Monoclinic CsLiSnBr4Cl2 from first principles

This crystal was derived from CsLiSnCl6 (P312) by replacing 66.7% of the Cl by Br in an ordered pattern.

The geometry is from HSE06 (our DFT code, 420 eV cutoff) under symmetry constraints. Values from r2SCAN (our DFT code) and the machine-learned potential MACE-MPA-0+D3(BJ) follow a separate relaxation.

Computing times, on virtual CPUs of a shared AMD EPYC server
Method | k-points | One run
HSE06 (our DFT code) | 5×5×4 | 2.5 min on 4 CPUs
r2SCAN (our DFT code) | 5×5×4 | 2.3 min on 1 CPU
r2SCAN+D3(BJ) (our DFT code) | 5×5×4 | 66 s on 1 CPU
DD-r2SCANH (VASP) | 3×3×2 | not given
MACE-MPA-0+D3(BJ) | n/a | under 1 s on 1 CPU
One run is the wall time to compute the 9-atom cell from scratch, at fixed geometry with those k-points, plus any analysis of its bands, orbitals and charges, which differs between methods. One run of DD-r2SCANH (VASP) leaves out the run for its permittivity.

The formation energy's elemental references include the Br2 molecule.

The crystal is monoclinic (C2). Its primitive cell in extended XYZ format, in Å:
9
Lattice="6.9005 0.0462 0.0707 -3.4102 5.9067 -0.1414 0.0832 -0.1442 8.0464" pbc="T T T"
Li 0.199 3.956 3.952
Br 2.557 0.108 5.603
Br 5.597 2.193 5.596
Br 4.781 3.606 2.451
Br 1.455 2.016 2.443
Cl 2.328 3.689 5.298
Cl 4.442 0.028 2.748
Sn 3.529 1.942 4.023
Cs 3.207 5.789 -0.071

Property | Method and value
Band gap (eV) | HSE06 gives 3.38, r2SCAN gives 2.63
Formation energy (eV/atom) | HSE06 gives −1.364, r2SCAN gives −1.487, MACE-MPA-0+D3(BJ) gives −1.487
Volume per atom (Å³) | HSE06 gives 36.57, r2SCAN gives 35.96, MACE-MPA-0+D3(BJ) gives 35.21
Bulk modulus (GPa) | MACE-MPA-0+D3(BJ) gives 11
Harmonic-mean electron mass (m_e) | r2SCAN gives 1.049
Shear modulus (GPa) | MACE-MPA-0+D3(BJ) gives 5

In HSE06 the gap is indirect. The hybrid DD-r2SCANH in the program VASP disagrees on the band gap, giving 5.19 eV. Local-orbital rev-vdW-DF2 in the program CP2K disagrees on the band gap, giving 1.74 eV. OFR2 in the program VASP has no result, as it failed a test of convergence.

At 0 K, HSE06 finds no imaginary vibration at the zone centre.